Relaxed structures: NaGa4

Films of NaGa4 with (100) faces were cut to different thicknesses. Each has the bulk's composition, and bare surfaces. The in-plane lattice was held at the bulk's, and all atoms relaxed.

NaGa4 (I4/mmm), relaxed in r2SCAN (VASP):
{"group": "I4/mmm", "cell": {"a": 4.19, "c": 11.127}, "sites": [["Ga", "4d", 0, 0.5, 0.25], ["Ga", "4e", 0, 0, 0.3892], ["Na", "2a", 0, 0, 0]]}

The (100) surface of NaGa4 (I4/mmm), 4.2 Å film, relaxed in r2SCAN (VASP):
10
Lattice="11.1232 0 0 0 4.1912 0 0 0 15.1059" pbc="T T F"
Ga 1.235 2.096 6.497
Na 5.562 2.096 6.539
Ga 9.888 2.096 6.497
Ga 2.676 0 6.592
Ga 8.447 0 6.592
Ga 2.885 2.096 8.514
Ga 8.238 2.096 8.514
Na 0 0 8.567
Ga 4.327 0 8.609
Ga 6.797 0 8.609

The (100) surface of NaGa4 (I4/mmm), 4.2 Å film, relaxed in PBEsol (GPAW):
10
Lattice="11.2204 0 0 0 4.2117 0 0 0 15.1059" pbc="T T F"
Ga 1.248 2.106 6.47
Ga 9.973 2.106 6.47
Ga 2.714 0 6.582
Ga 8.506 0 6.582
Na 5.61 2.106 6.565
Na 0 0 8.541
Ga 2.896 2.106 8.524
Ga 8.325 2.106 8.524
Ga 4.363 0 8.636
Ga 6.858 0 8.636

The (100) surface of NaGa4 (I4/mmm), 6.3 Å film, relaxed in r2SCAN (VASP):
15
Lattice="11.1232 0 0 0 4.1912 0 0 0 17.2117" pbc="T T F"
Ga 1.243 2.096 6.341
Ga 9.88 2.096 6.341
Ga 2.692 0 6.532
Ga 8.431 0 6.532
Na 5.562 2.096 6.553
Na 0 0 8.606
Ga 4.289 0 8.606
Ga 6.834 0 8.606
Ga 2.619 2.096 8.606
Ga 8.504 2.096 8.606
Ga 2.692 0 10.679
Ga 8.431 0 10.679
Na 5.562 2.096 10.659
Ga 1.243 2.096 10.87
Ga 9.88 2.096 10.87

The (100) surface of NaGa4 (I4/mmm), 6.3 Å film, relaxed in PBEsol (GPAW):
15
Lattice="11.2204 0 0 0 4.2117 0 0 0 17.2117" pbc="T T F"
Ga 1.251 2.106 6.325
Ga 9.969 2.106 6.325
Ga 2.728 0 6.521
Ga 8.492 0 6.521
Na 5.61 2.106 6.574
Na 0 0 8.606
Ga 4.329 0 8.606
Ga 6.891 0 8.606
Ga 2.643 2.106 8.606
Ga 8.578 2.106 8.606
Na 5.61 2.106 10.638
Ga 2.728 0 10.69
Ga 8.492 0 10.69
Ga 1.251 2.106 10.887
Ga 9.969 2.106 10.887

The (100) surface of NaGa4 (I4/mmm), 8.4 Å film, relaxed in r2SCAN (VASP):
20
Lattice="11.1232 0 0 0 4.1912 0 0 0 19.3176" pbc="T T F"
Ga 1.238 2.096 6.367
Ga 9.885 2.096 6.367
Ga 2.667 0 6.536
Ga 8.456 0 6.536
Na 5.562 2.096 6.471
Ga 4.312 0 8.472
Ga 6.811 0 8.472
Ga 2.669 2.096 8.594
Ga 8.454 2.096 8.594
Na 0 0 8.67
Na 5.562 2.096 10.648
Ga 2.892 0 10.724
Ga 8.231 0 10.724
Ga 1.249 2.096 10.845
Ga 9.874 2.096 10.845
Na 0 0 12.847
Ga 2.895 2.096 12.781
Ga 8.228 2.096 12.781
Ga 4.324 0 12.951
Ga 6.8 0 12.951

The (100) surface of NaGa4 (I4/mmm), 8.4 Å film, relaxed in PBEsol (GPAW):
20
Lattice="11.2204 0 0 0 4.2117 0 0 0 19.3176" pbc="T T F"
Ga 1.246 2.106 6.328
Ga 9.975 2.106 6.328
Ga 2.684 0 6.533
Ga 8.536 0 6.533
Na 5.61 2.106 6.483
Ga 4.351 0 8.485
Ga 6.869 0 8.485
Ga 2.687 2.106 8.587
Ga 8.534 2.106 8.587
Na 0 0 8.661
Ga 2.924 0 10.731
Ga 8.297 0 10.731
Na 5.61 2.106 10.657
Ga 1.259 2.106 10.832
Ga 9.962 2.106 10.832
Na 0 0 12.835
Ga 2.926 2.106 12.784
Ga 8.295 2.106 12.784
Ga 4.364 0 12.99
Ga 6.856 0 12.99
